Relaxed structures: PtNi3Si4

A uniaxial stress strained PtNi3Si4 along [010]. Positive strain is tensile. Indices refer to the conventional cell of the ordered crystal (Cmc21). The atoms and the rest of the lattice relaxed, so that the only stress is the imposed one.

PtNi3Si4 (Cmc21), relaxed in PBE (VASP):
{"group": "Cmc2_1", "cell": {"a": 6.816, "b": 11.531, "c": 5.317}, "sites": [["Ni", "4a", 0, 0.2844, 0.5041], ["Ni", "8b", 0.2493, 0.029, 0.9934], ["Pt", "4a", 0, 0.2218, 0.0012], ["Si", "4a", 0, 0.0832, 0.6669], ["Si", "4a", 0, 0.4264, 0.1942], ["Si", "8b", 0.2434, 0.1587, 0.3234]]}

PtNi3Si4 (Cmc21), relaxed in rSCAN (VASP):
{"group": "Cmc2_1", "cell": {"a": 6.761, "b": 11.443, "c": 5.271}, "sites": [["Ni", "4a", 0, 0.284, 0.5035], ["Ni", "8b", 0.2496, 0.0289, 0.9939], ["Pt", "4a", 0, 0.2219, 0.0005], ["Si", "4a", 0, 0.0833, 0.6663], ["Si", "4a", 0, 0.4263, 0.1947], ["Si", "8b", 0.2433, 0.1581, 0.3236]]}

PtNi3Si4 (Cmc21), relaxed in WC (SIESTA):
{"group": "Cmc2_1", "cell": {"a": 6.788, "b": 11.421, "c": 5.275}, "sites": [["Ni", "4a", 0, 0.2848, 0.5055], ["Ni", "8b", 0.2497, 0.0298, 0.9919], ["Pt", "4a", 0, 0.2204, 0.0021], ["Si", "4a", 0, 0.0815, 0.6653], ["Si", "4a", 0, 0.4271, 0.1928], ["Si", "8b", 0.2439, 0.1591, 0.3253]]}

PtNi3Si4 (Cmc21), -1.6% uniaxial strain along [010], relaxed in PBE (VASP):
{"group": "Cmc2_1", "cell": {"a": 6.879, "b": 11.346, "c": 5.325}, "sites": [["Ni", "4a", 0, 0.2853, 0.5048], ["Ni", "8b", 0.2493, 0.0295, 0.993], ["Pt", "4a", 0, 0.2217, 0.0017], ["Si", "4a", 0, 0.0823, 0.6655], ["Si", "4a", 0, 0.4283, 0.1936], ["Si", "8b", 0.2427, 0.1601, 0.3241]]}

PtNi3Si4 (Cmc21), -1.6% uniaxial strain along [010], relaxed in WC (SIESTA):
{"group": "Cmc2_1", "cell": {"a": 6.852, "b": 11.238, "c": 5.281}, "sites": [["Ni", "4a", 0, 0.2859, 0.5063], ["Ni", "8b", 0.2497, 0.0303, 0.9914], ["Pt", "4a", 0, 0.2206, 0.0027], ["Si", "4a", 0, 0.0806, 0.6641], ["Si", "4a", 0, 0.4292, 0.1923], ["Si", "8b", 0.243, 0.1606, 0.3259]]}

PtNi3Si4 (Cmc21), -0.8% uniaxial strain along [010], relaxed in PBE (VASP):
{"group": "Cmc2_1", "cell": {"a": 6.846, "b": 11.438, "c": 5.322}, "sites": [["Ni", "4a", 0, 0.2848, 0.5045], ["Ni", "8b", 0.2493, 0.0293, 0.9932], ["Pt", "4a", 0, 0.2217, 0.0014], ["Si", "4a", 0, 0.0828, 0.6662], ["Si", "4a", 0, 0.4273, 0.1939], ["Si", "8b", 0.2431, 0.1594, 0.3238]]}

PtNi3Si4 (Cmc21), -0.8% uniaxial strain along [010], relaxed in WC (SIESTA):
{"group": "Cmc2_1", "cell": {"a": 6.818, "b": 11.33, "c": 5.279}, "sites": [["Ni", "4a", 0, 0.2853, 0.5059], ["Ni", "8b", 0.2498, 0.0301, 0.9917], ["Pt", "4a", 0, 0.2204, 0.0023], ["Si", "4a", 0, 0.081, 0.6647], ["Si", "4a", 0, 0.428, 0.1925], ["Si", "8b", 0.2435, 0.1598, 0.3256]]}

PtNi3Si4 (Cmc21), +0.8% uniaxial strain along [010], relaxed in PBE (VASP):
{"group": "Cmc2_1", "cell": {"a": 6.791, "b": 11.622, "c": 5.311}, "sites": [["Ni", "4a", 0, 0.284, 0.5038], ["Ni", "8b", 0.2492, 0.0288, 0.9935], ["Pt", "4a", 0, 0.2219, 0.001], ["Si", "4a", 0, 0.0837, 0.6675], ["Si", "4a", 0, 0.4256, 0.1945], ["Si", "8b", 0.2437, 0.1581, 0.3231]]}

PtNi3Si4 (Cmc21), +0.8% uniaxial strain along [010], relaxed in WC (SIESTA):
{"group": "Cmc2_1", "cell": {"a": 6.756, "b": 11.513, "c": 5.273}, "sites": [["Ni", "4a", 0, 0.2843, 0.5052], ["Ni", "8b", 0.2495, 0.0295, 0.9921], ["Pt", "4a", 0, 0.2205, 0.0018], ["Si", "4a", 0, 0.0821, 0.666], ["Si", "4a", 0, 0.4262, 0.1932], ["Si", "8b", 0.2442, 0.1584, 0.3248]]}

PtNi3Si4 (Cmc21), +1.6% uniaxial strain along [010], relaxed in PBE (VASP):
{"group": "Cmc2_1", "cell": {"a": 6.767, "b": 11.714, "c": 5.304}, "sites": [["Ni", "4a", 0, 0.2836, 0.5035], ["Ni", "8b", 0.2491, 0.0285, 0.9937], ["Pt", "4a", 0, 0.2221, 0.0007], ["Si", "4a", 0, 0.0841, 0.6681], ["Si", "4a", 0, 0.4249, 0.1948], ["Si", "8b", 0.244, 0.1576, 0.3227]]}

PtNi3Si4 (Cmc21), +1.6% uniaxial strain along [010], relaxed in rSCAN (VASP):
{"group": "Cmc2_1", "cell": {"a": 6.715, "b": 11.627, "c": 5.257}, "sites": [["Ni", "4a", 0, 0.2834, 0.5029], ["Ni", "8b", 0.2492, 0.0283, 0.9942], ["Pt", "4a", 0, 0.2223, 0], ["Si", "4a", 0, 0.0842, 0.6675], ["Si", "4a", 0, 0.425, 0.1953], ["Si", "8b", 0.2438, 0.157, 0.3229]]}

PtNi3Si4 (Cmc21), +1.6% uniaxial strain along [010], relaxed in WC (SIESTA):
{"group": "Cmc2_1", "cell": {"a": 6.721, "b": 11.604, "c": 5.272}, "sites": [["Ni", "4a", 0, 0.284, 0.5048], ["Ni", "8b", 0.2496, 0.0292, 0.9924], ["Pt", "4a", 0, 0.2207, 0.0015], ["Si", "4a", 0, 0.0826, 0.6667], ["Si", "4a", 0, 0.4253, 0.1935], ["Si", "8b", 0.2444, 0.1578, 0.3244]]}

PtNi3Si4 (Cmc21), +1.6% uniaxial strain along [010], other dimensions held, relaxed in PBE (VASP):
{"group": "Cmc2_1", "cell": {"a": 6.816, "b": 11.714, "c": 5.317}, "sites": [["Ni", "4a", 0, 0.2836, 0.5031], ["Ni", "8b", 0.249, 0.0283, 0.9941], ["Pt", "4a", 0, 0.2223, 0.0005], ["Si", "4a", 0, 0.084, 0.668], ["Si", "4a", 0, 0.4254, 0.1954], ["Si", "8b", 0.2438, 0.1581, 0.3223]]}

PtNi3Si4 (Cmc21), +1.6% uniaxial strain along [010], other dimensions held, relaxed in WC (SIESTA):
{"group": "Cmc2_1", "cell": {"a": 6.789, "b": 11.604, "c": 5.275}, "sites": [["Ni", "4a", 0, 0.2841, 0.5045], ["Ni", "8b", 0.2495, 0.029, 0.9927], ["Pt", "4a", 0, 0.221, 0.0012], ["Si", "4a", 0, 0.0823, 0.6666], ["Si", "4a", 0, 0.4261, 0.1941], ["Si", "8b", 0.2441, 0.1585, 0.3241]]}
